Crystal record: KLuMn2F8 (I422)

The starting structure is that of NaErCu2F8 (I422), with Cu replaced by Mn, Er replaced by Lu, and Na replaced by K.

VASP relaxed the atoms and the lattice in PBE+U, with PBE PAW potentials (F, K_sv, Mn_pv, Lu_3), a 520 eV cutoff, Gaussian smearing of 0.05 eV, U = 3.9 eV on Mn d and 6×6×6 k-points along the computed cell's own vectors. r2SCAN was run once at that geometry, with no U, from the same starting spins. The spins are collinear and spin–orbit coupling is left out, so no moment has an orbital part. An atom's moment is the part within a sphere round it, so the atoms' moments needn't add up to the cell's. In a test, such moments on V to Ni lay typically 0.2 to 0.4 μB from measured ordered moments. In a test, a search of spin orders like the one below ended with antiparallel spins for three in four known antiferromagnets, and with parallel ones for seven in eight ferromagnets.

Computing times, on virtual CPUs of a shared server
Method | k-points | Work | Runs | Total CPU time
PBE+U (VASP) | 6×6×6 | 1 cell of 12 atoms, relaxed | 7 | 3 h
r2SCAN (VASP) | 6×6×6 | 1 cell of 12 atoms, fixed geometry | 1 | 48 min
A total includes any relaxation, mostly from another method's geometry, and further runs for band edges, spin states, other properties or references, whose cells and meshes can differ.

A machine-learned potential finds that the relaxed structure, once disturbed, distorts and gains about 52 meV per atom or more. With the Lu_3 pseudopotential, Lu's bonds to O and F come out up to about 1% shorter than in all-electron runs with the same functional, and volumes up to 4% smaller. The PBE+U formation energy is against the pure elements, each relaxed by the same method but with no U on Mn. It includes the fitted corrections of Wang et al. (2021) that the Materials Project uses: −0.462 eV for each F and −1.668 eV for each Mn. In a test on known compounds, such values lay typically 0.05 eV per atom from measured enthalpies, and over 0.18 in one case of ten. It doesn't show whether the crystal is stable against other compounds.

The crystal is tetragonal (I422). Its 12-atom cell in fractional coordinates:
a, b, c = 6.657, 6.657, 6.657 Å; α, β, γ = 129.18°, 129.18°, 74.72°
F 0.3995 0.2842 0.44
F 0.8441 0.9595 0.56
F 0.2842 0.8441 0.8846
F 0.1559 0.7158 0.1154
F 0.9595 0.3995 0.1154
F 0.6005 0.0405 0.8846
F 0.0405 0.1559 0.44
F 0.7158 0.6005 0.56
K 0.5 0.5 0
Mn 0.75 0.25 0.5
Mn 0.25 0.75 0.5
Lu 0 0 0

Spin moments in μB, in the same order of atoms:
PBE+U: 0.02 0.02 −0.02 −0.02 −0.02 −0.02 0.02 0.02 0.00 4.67 −4.67 0.00
r2SCAN: 0.02 0.02 −0.02 −0.02 −0.02 −0.02 0.02 0.02 0.00 4.61 −4.61 0.00

Property | Method and value
Net spin moment of the 12-atom cell | PBE+U gives 0.00 μB, r2SCAN gives 0.00 μB
Formation energy | PBE+U gives −3.455 eV/atom
Volume | PBE+U gives 14.39 Å³ per atom

In PBE+U the state given has antiparallel spins that cancel, and a gap at the computed k-points. Its spins started with sizes of 5 μB on Mn. The crystal was first relaxed from a start with parallel spins, and two other patterns of signs were then tried at that geometry. The lower lay 1 meV per atom of Mn below the first state, so it was relaxed in its turn and is the one given. The first had parallel spins, with a net moment of 10.00 μB for this cell. So small a difference leaves the true order open. The relaxation kept the symmetry of the atoms and their starting spins. Any distortions of under 0.02 Å were then averaged out.